Relaxed structures: BaTeSe

Films of BaTeSe were cut with (010) or (100) faces. Each has the bulk's composition, and bare surfaces. Indices refer to the conventional cell of the ordered crystal (Imm2). The in-plane lattice was held at the bulk's, and all atoms relaxed.

BaTeSe (Imm2), relaxed in PBEsol:
{"group": "Imm2", "cell": {"a": 4.331, "b": 5.495, "c": 17.274}, "sites": [["Ba", "2b", 0, 0.5, 0.282], ["Ba", "2b", 0, 0.5, 0.9998], ["Se", "2a", 0, 0, 0.6436], ["Se", "2b", 0, 0.5, 0.8099], ["Te", "2b", 0, 0.5, 0.4769], ["Te", "2b", 0, 0.5, 0.6507]]}

The (010) surface of BaTeSe (Imm2), 11.0 Å film, relaxed in r2SCAN:
24
Lattice="17.5603 0 0 0 4.468 0 0 0 21.2452" pbc="T T F"
Se 11.267 0 6.342
Te 17.15 2.234 6.319
Te 2.676 2.234 6.555
Se 5.551 2.234 6.884
Ba 8.712 2.234 7.004
Ba 13.766 2.234 7.14
Ba 0.057 0 8.906
Te 11.379 0 9.039
Ba 4.907 0 9.133
Se 2.46 2.234 9.144
Se 14.249 0 9.372
Te 8.407 0 9.502
Te 17.183 2.234 11.738
Se 5.467 2.234 11.876
Se 11.234 0 12.103
Ba 13.682 2.234 12.118
Te 2.592 2.234 12.21
Ba 8.833 2.234 12.34
Ba 4.982 0 14.103
Ba 17.482 0 14.237
Se 14.327 0 14.361
Te 11.451 0 14.695
Te 8.366 0 14.927
Se 2.478 2.234 14.896

The (010) surface of BaTeSe (Imm2), 11.0 Å film, relaxed in PBEsol:
24
Lattice="17.2727 0 0 0 4.3305 0 0 0 21.2452" pbc="T T F"
Se 11.064 0 6.265
Te 16.925 2.165 6.371
Te 2.656 2.165 6.555
Se 5.425 2.165 6.898
Ba 8.664 2.165 6.967
Ba 13.413 2.165 7.143
Ba 0.052 0 9.012
Te 11.18 0 9.139
Ba 4.83 0 9.209
Se 2.44 2.165 9.254
Se 14.024 0 9.391
Te 8.238 0 9.476
Te 16.874 2.165 11.769
Se 5.387 2.165 11.855
Se 11.075 0 11.991
Ba 13.466 2.165 12.037
Te 2.542 2.165 12.106
Ba 8.687 2.165 12.233
Ba 4.774 0 14.103
Ba 0.026 0 14.278
Se 14.06 0 14.348
Te 11.291 0 14.691
Te 8.288 0 14.874
Se 2.426 2.165 14.98

The (100) surface of BaTeSe (Imm2), 8.7 Å film, relaxed in r2SCAN:
24
Lattice="5.5174 0 0 0 17.5603 0 0 0 19.4957" pbc="T T F"
Se 5.415 2.628 5.496
Te 2.741 17.131 5.758
Te 2.916 2.574 6.007
Se 2.778 5.546 6.349
Ba 2.764 8.422 7.386
Ba 2.747 14.26 7.499
Ba 5.488 0.35 7.761
Ba 0.008 4.793 7.866
Te 5.509 11.381 8.839
Se 5.506 14.083 9.013
Se 2.75 11.295 9.119
Te 5.517 8.088 9.332
Te 2.758 16.868 10.164
Se 5.509 2.515 10.376
Se 2.747 5.303 10.483
Te 2.751 2.601 10.657
Ba 2.767 13.573 11.63
Ba 2.729 9.13 11.734
Ba 5.506 5.48 11.997
Ba 0.005 17.202 12.11
Se 0.019 14.326 13.147
Te 0.158 11.354 13.488
Te 5.499 8.351 13.738
Se 2.656 11.408 14

The (100) surface of BaTeSe (Imm2), 8.7 Å film, relaxed in PBEsol:
24
Lattice="5.496 0 0 -0.0001 17.2727 0 0 0 19.4957" pbc="T T F"
Se 5.43 2.58 5.543
Te 2.727 16.843 5.849
Te 2.898 2.558 6.1
Se 2.775 5.446 6.393
Ba 2.752 8.267 7.466
Ba 2.728 14.038 7.593
Ba 5.461 0.324 7.769
Ba 0.012 4.705 7.883
Te 5.482 11.171 8.923
Se 5.475 13.899 9.093
Se 2.734 11.096 9.17
Te 5.493 7.976 9.353
Te 2.745 16.613 10.142
Se 5.482 2.46 10.326
Se 2.727 5.263 10.402
Te 2.734 2.534 10.573
Ba 2.76 13.341 11.612
Ba 2.713 8.961 11.727
Ba 5.476 5.402 11.902
Ba 0.004 16.904 12.03
Se 0.027 14.082 13.103
Te 0.15 11.195 13.396
Te 5.475 8.206 13.646
Se 2.682 11.216 13.953
